Relaxed structures: CdZn4S4Se

In CdZn4S4Se, one Se atom in 5 was replaced by P, Br or I. All runs used one cell of 50 atoms, in which the atoms and the lattice relaxed.

CdZn4S4Se (I-4m2), relaxed in r2SCAN:
{"group": "I-4m2", "cell": {"a": 3.905, "c": 27.884}, "sites": [["Cd", "2b", 0, 0, 0.5], ["S", "4f", 0, 0.5, 0.1509], ["S", "4f", 0, 0.5, 0.5573], ["Se", "2d", 0, 0.5, 0.75], ["Zn", "4e", 0, 0, 0.1039], ["Zn", "4e", 0, 0, 0.3022]]}

P substituting for Se in CdZn4S4Se (I-4m2), 1 in 5, relaxed in r2SCAN:
{"group": "I-4", "cell": {"a": 8.692, "c": 27.99}, "sites": [["Cd", "2c", 0, 0.5, 0.25], ["Cd", "8g", 0.0998, 0.1996, 0.7502], ["P", "2a", 0, 0, 0], ["S", "4e", 0, 0, 0.1923], ["S", "4e", 0, 0, 0.4012], ["S", "8g", 0.0991, 0.6999, 0.9012], ["S", "8g", 0.0997, 0.7, 0.6927], ["S", "8g", 0.0998, 0.7003, 0.3074], ["S", "8g", 0.1005, 0.7003, 0.0988], ["Se", "8g", 0.1021, 0.6993, 0.5003], ["Zn", "4f", 0, 0.5, 0.0523], ["Zn", "4f", 0, 0.5, 0.6459], ["Zn", "8g", 0.0939, 0.1877, 0.9498], ["Zn", "8g", 0.1003, 0.2007, 0.1457], ["Zn", "8g", 0.1003, 0.2008, 0.5522], ["Zn", "8g", 0.1005, 0.2002, 0.3541]]}

P substituting for Se in CdZn4S4Se (I-4m2), 1 in 5, relaxed in PBEsol:
{"group": "I-4", "cell": {"a": 8.636, "c": 27.792}, "sites": [["Cd", "2c", 0, 0.5, 0.25], ["Cd", "8g", 0.0999, 0.1995, 0.7502], ["P", "2a", 0, 0, 0], ["S", "4e", 0, 0, 0.1925], ["S", "4e", 0, 0, 0.401], ["S", "8g", 0.099, 0.6999, 0.901], ["S", "8g", 0.0998, 0.7001, 0.6929], ["S", "8g", 0.0999, 0.7003, 0.3071], ["S", "8g", 0.1007, 0.7004, 0.0989], ["Se", "8g", 0.102, 0.6992, 0.5004], ["Zn", "4f", 0, 0.5, 0.0525], ["Zn", "4f", 0, 0.5, 0.6461], ["Zn", "8g", 0.094, 0.1879, 0.9497], ["Zn", "8g", 0.1003, 0.2007, 0.1459], ["Zn", "8g", 0.1005, 0.2002, 0.3538], ["Zn", "8g", 0.1005, 0.2007, 0.5523]]}

Br substituting for Se in CdZn4S4Se (I-4m2), 1 in 5, relaxed in r2SCAN:
{"group": "I-4", "cell": {"a": 8.755, "c": 28.125}, "sites": [["Br", "2a", 0, 0, 0], ["Cd", "2c", 0, 0.5, 0.25], ["Cd", "8g", 0.1, 0.2004, 0.75], ["S", "4e", 0, 0, 0.1928], ["S", "4e", 0, 0, 0.4011], ["S", "8g", 0.0987, 0.6985, 0.0995], ["S", "8g", 0.1003, 0.7, 0.3072], ["S", "8g", 0.1003, 0.7006, 0.6926], ["S", "8g", 0.1018, 0.6993, 0.9005], ["Se", "8g", 0.1013, 0.7002, 0.4996], ["Zn", "4f", 0, 0.5, 0.0521], ["Zn", "4f", 0, 0.5, 0.6474], ["Zn", "8g", 0.0981, 0.1999, 0.5523], ["Zn", "8g", 0.0983, 0.1993, 0.3532], ["Zn", "8g", 0.1, 0.1997, 0.1472], ["Zn", "8g", 0.1082, 0.2164, 0.9427]]}

Br substituting for Se in CdZn4S4Se (I-4m2), 1 in 5, relaxed in PBEsol:
{"group": "I-4", "cell": {"a": 8.696, "c": 27.925}, "sites": [["Br", "2a", 0, 0, 0], ["Cd", "2c", 0, 0.5, 0.25], ["Cd", "8g", 0.1, 0.2004, 0.75], ["S", "4e", 0, 0, 0.1931], ["S", "4e", 0, 0, 0.4008], ["S", "8g", 0.0985, 0.6985, 0.0998], ["S", "8g", 0.1002, 0.7, 0.3069], ["S", "8g", 0.1003, 0.7005, 0.6929], ["S", "8g", 0.1019, 0.6994, 0.9002], ["Se", "8g", 0.1015, 0.7003, 0.4996], ["Zn", "4f", 0, 0.5, 0.0523], ["Zn", "4f", 0, 0.5, 0.6475], ["Zn", "8g", 0.0977, 0.2001, 0.5525], ["Zn", "8g", 0.0986, 0.1993, 0.353], ["Zn", "8g", 0.1, 0.1997, 0.1475], ["Zn", "8g", 0.1077, 0.2153, 0.9428]]}

I substituting for Se in CdZn4S4Se (I-4m2), 1 in 5, relaxed in r2SCAN:
{"group": "I-4", "cell": {"a": 8.781, "c": 28.159}, "sites": [["Cd", "2a", 0, 0, 0], ["Cd", "8g", 0.0999, 0.6999, 0.5001], ["I", "2d", 0, 0.5, 0.75], ["S", "4f", 0, 0.5, 0.1507], ["S", "4f", 0, 0.5, 0.5573], ["S", "8g", 0.0999, 0.1966, 0.8503], ["S", "8g", 0.1006, 0.2012, 0.443], ["S", "8g", 0.101, 0.1999, 0.0569], ["S", "8g", 0.1023, 0.1976, 0.6496], ["Se", "8g", 0.0976, 0.2009, 0.2498], ["Zn", "4e", 0, 0, 0.1978], ["Zn", "4e", 0, 0, 0.3984], ["Zn", "8g", 0.0971, 0.6987, 0.1027], ["Zn", "8g", 0.0996, 0.6997, 0.8973], ["Zn", "8g", 0.1001, 0.6987, 0.3026], ["Zn", "8g", 0.1122, 0.7247, 0.6906]]}

I substituting for Se in CdZn4S4Se (I-4m2), 1 in 5, relaxed in PBEsol:
{"group": "I-4", "cell": {"a": 8.72, "c": 27.958}, "sites": [["Cd", "2c", 0, 0.5, 0.25], ["Cd", "8g", 0.0999, 0.2, 0.7501], ["I", "2a", 0, 0, 0], ["S", "4e", 0, 0, 0.193], ["S", "4e", 0, 0, 0.4005], ["S", "8g", 0.0996, 0.6966, 0.1005], ["S", "8g", 0.1006, 0.7012, 0.6933], ["S", "8g", 0.1009, 0.6999, 0.3066], ["S", "8g", 0.1025, 0.6977, 0.8994], ["Se", "8g", 0.0979, 0.701, 0.4997], ["Zn", "4f", 0, 0.5, 0.0524], ["Zn", "4f", 0, 0.5, 0.6485], ["Zn", "8g", 0.0973, 0.1987, 0.3525], ["Zn", "8g", 0.0996, 0.1997, 0.1475], ["Zn", "8g", 0.0997, 0.199, 0.5528], ["Zn", "8g", 0.1117, 0.2237, 0.9407]]}
